Tetragonal MnFe3PdNi3 from first principles

The starting structure is that of NiFe (P4/mmm), with 1/4 of the Fe replaced by Mn and 1/4 of the Ni replaced by Pd in one ordered arrangement.

The geometry is from PBE (VASP, 500 eV cutoff) under symmetry constraints. Values from the machine-learned potential PET-OMat-S follow a separate relaxation.

Computing times, on virtual CPUs of a shared server
Method | k-points | One run
PBE (VASP) | 14×14×3 | 2.7 min on 6 CPUs
PET-OMat-S | n/a | under 1 s on 1 CPU
One run is the wall time to compute the 8-atom cell from scratch, at fixed geometry with those k-points, plus any analysis of its bands, orbitals and charges, which differs between methods.

The density of states is a broadened average over interpolated bands, and can be 20% or more from the value at the Fermi level itself. The formation energy's elemental references include antiferromagnetic fcc Mn. Bulk MnFe3PdNi3 was computed with parallel spins. At its relaxed geometry under PBE, one antiparallel start ends within 15 meV per magnetic atom, so the true order is left open.

Tetragonal, P4mm (No. 99), with a = 2.620 Å, c = 14.260 Å
Mn 1a (0, 0, 0.7638)
Fe 1a (0, 0, 0.0053), 1a (0, 0, 0.2455), 1a (0, 0, 0.4857)
Ni 1b (1/2, 1/2, 0.1251), 1b (1/2, 1/2, 0.3661), 1b (1/2, 1/2, 0.8860)
Pd 1b (1/2, 1/2, 0.6225)

At 0 K, PET-OMat-S finds no imaginary vibration at the zone centre.

Formation energy (eV/atom): PBE gives −0.027, PET-OMat-S gives −0.037
Spin moment per atom (μB): PBE gives 1.76
Volume per atom (Å³): PBE gives 12.23, PET-OMat-S gives 12.14
Bulk modulus (GPa): PET-OMat-S gives 178
Density of states at E_F (states/eV per atom): PBE gives 0.76

It has no band gap in PBE, and the states at the Fermi level are mainly Fe d and Ni d. In Quantum ESPRESSO, PBE converged to another spin state.